Relaxed structures: CrMnAl

In CrMnAl, every Mn atom was replaced by Co or Cu. Each began in the structure of CrMnAl, and the atoms and the lattice relaxed within its symmetry.

CrMnAl (I4mm), relaxed in r2SCAN (VASP):
{"group": "I4mm", "cell": {"a": 2.841, "c": 8.734}, "sites": [["Al", "2a", 0, 0, 0.3162], ["Cr", "2a", 0, 0, 0.0009], ["Mn", "2a", 0, 0, 0.6383]]}

CrMnAl (I4mm), relaxed in WC (Quantum ESPRESSO):
{"group": "I4mm", "cell": {"a": 2.835, "c": 8.724}, "sites": [["Al", "2a", 0, 0, 0.3163], ["Cr", "2a", 0, 0, 0.0005], ["Mn", "2a", 0, 0, 0.6386]]}

CrMnAl (I4mm), relaxed in mBEEF (VASP):
{"group": "I4mm", "cell": {"a": 2.827, "c": 8.681}, "sites": [["Al", "2a", 0, 0, 0.3157], ["Cr", "2a", 0, 0, 0.0016], ["Mn", "2a", 0, 0, 0.6381]]}

CrMnAl (I4mm), relaxed in LAK (VASP):
{"group": "I4mm", "cell": {"a": 2.874, "c": 8.803}, "sites": [["Al", "2a", 0, 0, 0.3161], ["Cr", "2a", 0, 0, 0.0009], ["Mn", "2a", 0, 0, 0.6384]]}

CrCoAl (I4mm), relaxed in WC (Quantum ESPRESSO):
{"group": "I4mm", "cell": {"a": 2.638, "c": 9.92}, "sites": [["Al", "2a", 0, 0, 0.3118], ["Co", "2a", 0, 0, 0.6478], ["Cr", "2a", 0, 0, 0.9958]]}

CrCuAl (I4mm), not the ground state, relaxed in PBEsol (VASP) (doubtful):
{"group": "I4mm", "cell": {"a": 2.555, "c": 11.273}, "sites": [["Al", "2a", 0, 0, 0.3186], ["Cr", "2a", 0, 0, 0.9856], ["Cu", "2a", 0, 0, 0.6512]]}

CrCuAl (I4mm), not the ground state, relaxed in WC (Quantum ESPRESSO) (doubtful):
{"group": "I4mm", "cell": {"a": 2.557, "c": 11.258}, "sites": [["Al", "2a", 0, 0, 0.3183], ["Cr", "2a", 0, 0, 0.9858], ["Cu", "2a", 0, 0, 0.6513]]}

CrCuAl (I4mm), not the ground state, relaxed in mBEEF (VASP) (doubtful):
{"group": "I4mm", "cell": {"a": 2.549, "c": 11.267}, "sites": [["Al", "2a", 0, 0, 0.3179], ["Cr", "2a", 0, 0, 0.9848], ["Cu", "2a", 0, 0, 0.6527]]}

CrCuAl (I4mm), not the ground state, relaxed in LAK (VASP) (doubtful):
{"group": "I4mm", "cell": {"a": 2.575, "c": 11.57}, "sites": [["Al", "2a", 0, 0, 0.3184], ["Cr", "2a", 0, 0, 0.9842], ["Cu", "2a", 0, 0, 0.6528]]}
